Relaxed structures: LaPb2TaO6

Biaxial strain was applied to LaPb2TaO6 in the (001) plane. Positive strain is tensile. Indices refer to the conventional cell of the ordered crystal (C2/m). The atoms and the rest of the lattice relaxed, so that the only stress is the imposed one.

LaPb2TaO6 (C2/m), unstable to distortion according to a learned potential, relaxed in r2SCAN (VASP):
{"group": "C2/m", "cell": {"a": 10.072, "b": 5.904, "c": 6.27, "beta": 123.4}, "sites": [["La", "2c", 0, 0, 0.5], ["O", "4i", 0.2198, 0.5, 0.3042], ["O", "8j", 0.0655, 0.2603, 0.845], ["Pb", "4i", 0.2388, 0, 0.195], ["Ta", "2b", 0, 0.5, 0]]}

LaPb2TaO6 (C2/m), -2.4% biaxial strain in the (001) plane, relaxed in r2SCAN (VASP):
{"group": "C2/m", "cell": {"a": 9.829, "b": 5.762, "c": 6.363, "beta": 121.98}, "sites": [["La", "2c", 0, 0, 0.5], ["O", "4i", 0.2181, 0.5, 0.2958], ["O", "8j", 0.0676, 0.256, 0.8473], ["Pb", "4i", 0.2345, 0, 0.1892], ["Ta", "2b", 0, 0.5, 0]]}

LaPb2TaO6 (C2/m), -2.4% biaxial strain in the (001) plane, relaxed in PBEsol (VASP):
{"group": "C2/m", "cell": {"a": 9.795, "b": 5.75, "c": 6.288, "beta": 121.98}, "sites": [["La", "2c", 0, 0, 0.5], ["O", "4i", 0.2185, 0.5, 0.3014], ["O", "8j", 0.0678, 0.2562, 0.8457], ["Pb", "4i", 0.2349, 0, 0.1929], ["Ta", "2b", 0, 0.5, 0]]}

LaPb2TaO6 (C2/m), -1.2% biaxial strain in the (001) plane, relaxed in r2SCAN (VASP):
{"group": "C2/m", "cell": {"a": 9.95, "b": 5.833, "c": 6.32, "beta": 122.67}, "sites": [["La", "2c", 0, 0, 0.5], ["O", "4i", 0.2189, 0.5, 0.2992], ["O", "8j", 0.0665, 0.2581, 0.8461], ["Pb", "4i", 0.2364, 0, 0.1911], ["Ta", "2b", 0, 0.5, 0]]}

LaPb2TaO6 (C2/m), -1.2% biaxial strain in the (001) plane, relaxed in PBEsol (VASP):
{"group": "C2/m", "cell": {"a": 9.915, "b": 5.821, "c": 6.241, "beta": 122.72}, "sites": [["La", "2c", 0, 0, 0.5], ["O", "4i", 0.2195, 0.5, 0.3058], ["O", "8j", 0.0668, 0.2585, 0.8447], ["Pb", "4i", 0.2373, 0, 0.1959], ["Ta", "2b", 0, 0.5, 0]]}

LaPb2TaO6 (C2/m), +1.2% biaxial strain in the (001) plane, relaxed in r2SCAN (VASP):
{"group": "C2/m", "cell": {"a": 10.192, "b": 5.974, "c": 6.208, "beta": 124.14}, "sites": [["La", "2c", 0, 0, 0.5], ["O", "4i", 0.2207, 0.5, 0.311], ["O", "8j", 0.0645, 0.2628, 0.8436], ["Pb", "4i", 0.2419, 0, 0.2015], ["Ta", "2b", 0, 0.5, 0]]}

LaPb2TaO6 (C2/m), +1.2% biaxial strain in the (001) plane, relaxed in PBEsol (VASP):
{"group": "C2/m", "cell": {"a": 10.156, "b": 5.962, "c": 6.13, "beta": 124.27}, "sites": [["La", "2c", 0, 0, 0.5], ["O", "4i", 0.2217, 0.5, 0.3183], ["O", "8j", 0.0646, 0.2634, 0.8422], ["Pb", "4i", 0.2436, 0, 0.2074], ["Ta", "2b", 0, 0.5, 0]]}

LaPb2TaO6 (C2/m), +2.4% biaxial strain in the (001) plane, relaxed in r2SCAN (VASP):
{"group": "C2/m", "cell": {"a": 10.313, "b": 6.045, "c": 6.14, "beta": 124.89}, "sites": [["La", "2c", 0, 0, 0.5], ["O", "4i", 0.2218, 0.5, 0.3189], ["O", "8j", 0.0631, 0.2655, 0.8416], ["Pb", "4i", 0.2455, 0, 0.21], ["Ta", "2b", 0, 0.5, 0]]}

LaPb2TaO6 (C2/m), +2.4% biaxial strain in the (001) plane, relaxed in PBEsol (VASP):
{"group": "C2/m", "cell": {"a": 10.277, "b": 6.033, "c": 6.074, "beta": 125.04}, "sites": [["La", "2c", 0, 0, 0.5], ["O", "4i", 0.223, 0.5, 0.325], ["O", "8j", 0.063, 0.266, 0.8401], ["Pb", "4i", 0.2471, 0, 0.2147], ["Ta", "2b", 0, 0.5, 0]]}

LaPb2TaO6 (C2/m), +2.4% biaxial strain in the (001) plane, other dimensions held, relaxed in r2SCAN (VASP):
{"group": "C2/m", "cell": {"a": 10.313, "b": 6.045, "c": 6.316, "beta": 124.02}, "sites": [["La", "2c", 0, 0, 0.5], ["O", "4i", 0.2204, 0.5, 0.2973], ["O", "8j", 0.0622, 0.2634, 0.8415], ["Pb", "4i", 0.24, 0, 0.1866], ["Ta", "2b", 0, 0.5, 0]]}

LaPb2TaO6 (C2/m), +2.4% biaxial strain in the (001) plane, other dimensions held, relaxed in PBEsol (VASP):
{"group": "C2/m", "cell": {"a": 10.277, "b": 6.033, "c": 6.234, "beta": 124.12}, "sites": [["La", "2c", 0, 0, 0.5], ["O", "4i", 0.221, 0.5, 0.3054], ["O", "8j", 0.0627, 0.2639, 0.8404], ["Pb", "4i", 0.2419, 0, 0.1933], ["Ta", "2b", 0, 0.5, 0]]}
